Orthorhombic Al4N3P from first principles

This crystal was derived from B4N3P (Amm2; itself made from BN by substitution) by replacing B by Al.

How was it computed?
VASP relaxed the cell in PBEsol, with PBE PAW potentials (N, Al, P), a 520 eV cutoff, Gaussian smearing of 0.1 eV. A copy was also relaxed with the machine-learned potential PET-OMat-S.

Computing times, on virtual CPUs of a shared server
Method | k-points | One run
PBEsol (VASP) | 11×7×7 | 78 s on 1 CPU
r2SCAN (VASP) | 11×7×7 | 3.1 min on 1 CPU
PET-OMat-S | n/a | under 1 s on 1 CPU
One run is the wall time to compute the 8-atom cell from scratch, at fixed geometry with those k-points, plus any analysis of its bands, orbitals and charges, which differs between methods.

The density of states is a broadened average over interpolated bands, and can be 20% or more from the value at the Fermi level itself. The formation energy's elemental references include orthorhombic P.

Where are the atoms?
{"space_group": "Amm2 (No. 38)", "abc_angstrom": [3.262, 6.651, 9.312], "angles": [90, 90, 90], "sites": [["Al", "4d", 0, 0.2233, 0.2625], ["Al", "2b", 0.5, 0, 0.0004], ["Al", "2b", 0.5, 0, 0.4706], ["N", "2a", 0, 0, 0.1262], ["N", "4e", 0.5, 0.2495, 0.3739], ["P", "2a", 0, 0, 0.6298]]}

What does the calculation predict?
Property | PBEsol | PET-OMat-S
Formation energy (eV/atom) | −0.984 | −0.955
Volume per atom (Å³) | 12.63 | 12.87
Bulk modulus (GPa) | n/a | 140
Density of states at E_F (states/eV per atom) | 0.07 | n/a
Highest phonon at Γ (cm⁻¹) | 662 | 648

It has no band gap in PBEsol. Local-orbital vdW-DF2 in the program SIESTA disagrees on the formation energy, giving −1.268 eV/atom.

What is known of its stability?
At 0 K, PBEsol finds no imaginary vibration at the zone centre.